Relaxed structures: HfGeO4

Films of HfGeO4 with (101) faces were cut to different thicknesses. Each has the bulk's composition, and bare surfaces. The in-plane lattice was held at the bulk's, and all atoms relaxed.

HfGeO4 (I41/a), relaxed in HSE06:
{"group": "I4_1/a", "origin": 2, "cell": {"a": 4.852, "c": 10.508}, "sites": [["Ge", "4a", 0, 0.25, 0.125], ["Hf", "4b", 0, 0.25, 0.625], ["O", "16f", 0.1719, 0.0179, 0.7932]]}

The (101) surface of HfGeO4 (I41/a), 4.4 Å film, relaxed in HSE06:
12
Lattice="4.8522 0 0 -2.4261 5.7872 0 0 0 16.3673" pbc="T T F"
O 2.713 0.18 6.233
O -0.946 3.236 6.151
Hf 2.553 1.973 7.015
Ge -0.087 4.462 7.023
O 1.59 3.926 7.489
O 0.743 1.434 7.749
O -0.743 4.694 8.618
O 3.262 2.202 8.879
Ge 0.087 1.665 9.345
Hf 2.299 4.155 9.352
O 4.565 0.161 10.134
O 0.946 2.892 10.217

The (101) surface of HfGeO4 (I41/a), 4.4 Å film, relaxed in PBEsol:
12
Lattice="4.8529 0 0 -2.4264 5.7757 0 0 0 16.3673" pbc="T T F"
O -0.954 3.222 6.143
O 2.725 0.18 6.224
Hf 2.561 1.964 7.024
Ge -0.093 4.452 7.028
O 1.605 3.92 7.483
O 0.731 1.425 7.724
O -0.731 4.69 8.643
O 3.248 2.195 8.885
Ge 0.093 1.664 9.339
Hf 2.292 4.151 9.343
O 4.555 0.16 10.143
O 0.954 2.894 10.224

The (101) surface of HfGeO4 (I41/a), 4.4 Å film, relaxed in r2SCAN:
12
Lattice="4.8544 0 0 -2.4272 5.7932 0 0 0 16.3673" pbc="T T F"
O 2.727 0.182 6.237
O -0.943 3.243 6.155
Hf 2.558 1.976 7.015
Ge -0.086 4.472 7.031
O 1.595 3.933 7.49
O 0.739 1.43 7.737
O -0.739 4.704 8.631
O 3.259 2.201 8.878
Ge 0.086 1.662 9.337
Hf 2.297 4.158 9.352
O 4.555 0.159 10.131
O 0.943 2.892 10.212

The (101) surface of HfGeO4 (I41/a), 4.4 Å film, relaxed in r2SCAN+rVV10:
12
Lattice="4.845 0 0 -2.4225 5.774 0 0 0 16.3673" pbc="T T F"
O 2.722 0.18 6.23
O -0.939 3.228 6.156
Hf 2.552 1.968 7.016
Ge -0.084 4.456 7.032
O 1.598 3.921 7.487
O 0.729 1.422 7.733
O -0.729 4.691 8.635
O 3.248 2.192 8.88
Ge 0.084 1.657 9.335
Hf 2.293 4.146 9.351
O 4.546 0.16 10.137
O 0.939 2.886 10.212

The (101) surface of HfGeO4 (I41/a), 8.8 Å film, relaxed in HSE06:
24
Lattice="4.8522 0 0 -2.4261 5.7872 0 0 0 20.7712" pbc="T T F"
O -1.012 3.739 6.27
O 3.089 0.305 6.724
Hf 2.576 2.229 6.868
O 0.741 1.297 7.093
Ge -0.044 4.651 7.412
O 1.431 3.72 7.917
O 3.591 2.387 8.532
Ge 0.098 1.207 8.688
O -0.891 4.975 8.986
O 4.069 0.004 9.63
O 1.364 1.77 9.768
Hf 2.407 3.741 9.836
Hf 2.445 0.344 10.935
O 3.489 2.315 11.003
O 0.783 4.081 11.141
O -1.535 4.897 11.785
Ge -0.098 2.878 12.083
O 1.262 1.698 12.239
O 3.421 0.365 12.854
Ge 2.47 5.222 13.36
O -0.741 2.789 13.678
Hf 2.276 1.856 13.903
O 1.763 3.78 14.047
O 1.012 0.346 14.501

The (101) surface of HfGeO4 (I41/a), 8.8 Å film, relaxed in r2SCAN:
24
Lattice="4.8544 0 0 -2.4272 5.7932 0 0 0 20.7712" pbc="T T F"
O -1.005 3.76 6.272
O 3.113 0.316 6.747
Hf 2.59 2.243 6.876
O 0.75 1.308 7.08
Ge -0.034 4.664 7.42
O 1.443 3.731 7.924
O 3.608 2.402 8.537
Ge 0.105 1.203 8.678
O -0.89 4.992 8.995
O 4.071 0.009 9.633
O 1.371 1.774 9.76
Hf 2.412 3.746 9.845
Hf 2.443 0.344 10.926
O 3.483 2.316 11.011
O 0.783 4.081 11.138
O -1.538 4.891 11.776
Ge -0.105 2.886 12.093
O 1.247 1.687 12.234
O 3.412 0.359 12.847
Ge 2.461 5.219 13.351
O -0.75 2.782 13.691
Hf 2.264 1.846 13.895
O 1.742 3.773 14.024
O 1.005 0.329 14.499

The (101) surface of HfGeO4 (I41/a), 8.8 Å film, relaxed in r2SCAN+rVV10:
24
Lattice="4.845 0 0 -2.4225 5.774 0 0 0 20.7712" pbc="T T F"
O -0.997 3.77 6.28
O 3.13 0.33 6.776
Hf 2.594 2.254 6.887
O 0.758 1.311 7.075
Ge -0.025 4.661 7.435
O 1.447 3.727 7.935
O 3.619 2.414 8.546
Ge 0.111 1.199 8.672
O -0.884 4.992 9.005
O 4.068 0.014 9.638
O 1.376 1.775 9.752
Hf 2.411 3.734 9.857
Hf 2.434 0.342 10.914
O 3.469 2.301 11.019
O 0.777 4.062 11.134
O -1.538 4.858 11.766
Ge -0.111 2.877 12.099
O 1.226 1.662 12.225
O 3.398 0.349 12.836
Ge 2.448 5.189 13.336
O -0.758 2.765 13.696
Hf 2.251 1.822 13.884
O 1.715 3.746 13.995
O 0.997 0.306 14.491

The (101) surface of HfGeO4 (I41/a), 13.2 Å film, relaxed in HSE06:
36
Lattice="4.8522 0 0 -2.4261 5.7872 0 0 0 25.175" pbc="T T F"
O -1.022 3.705 6.255
O 3.06 0.291 6.656
Hf 2.552 2.213 6.846
O 0.732 1.272 7.136
Ge -0.058 4.646 7.379
O 1.403 3.701 7.899
O 3.531 2.344 8.532
Ge 0.071 1.197 8.716
O -0.914 4.965 8.943
O 1.58 5.765 9.593
Hf 2.408 3.739 9.824
O 1.283 1.766 9.867
Hf 2.443 0.341 10.943
O 3.492 2.303 10.999
O 0.798 4.038 11.208
O -1.598 4.884 11.55
Ge -0.02 2.718 12.057
O 1.287 1.594 12.449
O 3.566 0.449 12.726
Ge 2.447 5.112 13.118
O -0.828 2.946 13.625
O 1.628 3.792 13.967
Hf 2.409 1.702 14.232
O -1.066 5.527 14.176
O 3.569 0.277 15.308
Hf 0.018 4.091 15.351
O 0.846 2.065 15.582
O 3.34 2.865 16.232
Ge -0.071 0.846 16.459
O -1.105 5.486 16.643
O 1.023 4.129 17.276
Ge 2.484 3.184 17.796
O 4.12 0.771 18.039
Hf -0.126 5.617 18.329
O 1.792 1.752 18.519
O -1.404 4.125 18.92

The (101) surface of HfGeO4 (I41/a), 13.2 Å film, relaxed in PBEsol:
36
Lattice="4.8529 0 0 -2.4264 5.7757 0 0 0 25.175" pbc="T T F"
O -1.013 3.729 6.24
O 3.118 0.314 6.677
Hf 2.586 2.233 6.86
O 0.759 1.281 7.1
Ge -0.047 4.659 7.385
O 1.419 3.698 7.913
O 3.564 2.365 8.539
Ge 0.104 1.162 8.695
O -0.939 5.004 8.945
O 1.566 5.75 9.594
Hf 2.405 3.729 9.83
O 1.291 1.775 9.877
Hf 2.443 0.345 10.942
O 3.477 2.3 10.998
O 0.805 4.041 11.205
O -1.59 4.87 11.537
Ge -0.024 2.71 12.059
O 1.288 1.576 12.455
O 3.564 0.463 12.72
Ge 2.45 5.104 13.116
O -0.836 2.945 13.638
O 1.621 3.774 13.97
Hf 2.41 1.694 14.233
O -1.051 5.514 14.177
O 3.562 0.264 15.298
Hf 0.022 4.085 15.345
O 0.86 2.064 15.581
O 3.365 2.811 16.23
Ge -0.104 0.877 16.48
O -1.138 5.45 16.636
O 1.007 4.117 17.262
Ge 2.474 3.156 17.79
O 4.093 0.758 18.075
Hf -0.16 5.582 18.315
O 1.735 1.725 18.498
O -1.413 4.085 18.935

The (101) surface of HfGeO4 (I41/a), 13.2 Å film, relaxed in r2SCAN:
36
Lattice="4.8544 0 0 -2.4272 5.7932 0 0 0 25.175" pbc="T T F"
O -1.016 3.72 6.255
O 3.081 0.298 6.666
Hf 2.564 2.222 6.846
O 0.741 1.275 7.128
Ge -0.051 4.658 7.384
O 1.411 3.708 7.903
O 3.54 2.352 8.532
Ge 0.077 1.193 8.71
O -0.913 4.977 8.95
O 1.578 5.773 9.592
Hf 2.41 3.743 9.826
O 1.285 1.769 9.867
Hf 2.443 0.342 10.941
O 3.491 2.308 10.999
O 0.801 4.042 11.205
O -1.598 4.891 11.547
Ge -0.02 2.72 12.057
O 1.289 1.595 12.452
O 3.565 0.45 12.723
Ge 2.447 5.119 13.118
O -0.83 2.947 13.628
O 1.626 3.796 13.97
Hf 2.411 1.703 14.234
O -1.064 5.53 14.176
O 3.569 0.276 15.308
Hf 0.018 4.095 15.349
O 0.849 2.065 15.583
O 3.34 2.862 16.225
Ge -0.077 0.852 16.465
O -1.112 5.486 16.643
O 1.016 4.13 17.272
Ge 2.478 3.18 17.791
O 4.113 0.77 18.047
Hf -0.137 5.616 18.329
O 1.773 1.747 18.509
O -1.411 4.118 18.92

The (101) surface of HfGeO4 (I41/a), 13.2 Å film, relaxed in r2SCAN+rVV10:
36
Lattice="4.845 0 0 -2.4225 5.774 0 0 0 25.175" pbc="T T F"
O -1.01 3.728 6.265
O 3.096 0.31 6.686
Hf 2.566 2.23 6.856
O 0.748 1.274 7.131
Ge -0.045 4.658 7.4
O 1.411 3.702 7.916
O 3.543 2.359 8.54
Ge 0.082 1.192 8.712
O -0.909 4.978 8.963
O 1.577 5.759 9.598
Hf 2.406 3.735 9.836
O 1.283 1.774 9.872
Hf 2.437 0.344 10.942
O 3.483 2.301 11.002
O 0.8 4.034 11.211
O -1.595 4.873 11.549
Ge -0.019 2.711 12.058
O 1.287 1.586 12.45
O 3.558 0.452 12.725
Ge 2.442 5.102 13.117
O -0.828 2.939 13.626
O 1.623 3.778 13.964
Hf 2.408 1.695 14.233
O -1.061 5.511 14.173
O 3.562 0.264 15.303
Hf 0.017 4.078 15.339
O 0.846 2.053 15.577
O 3.331 2.835 16.212
Ge -0.082 0.847 16.463
O -1.121 5.453 16.635
O 1.012 4.11 17.26
Ge 2.468 3.155 17.775
O 4.097 0.764 18.044
Hf -0.143 5.583 18.319
O 1.75 1.728 18.489
O -1.413 4.085 18.91
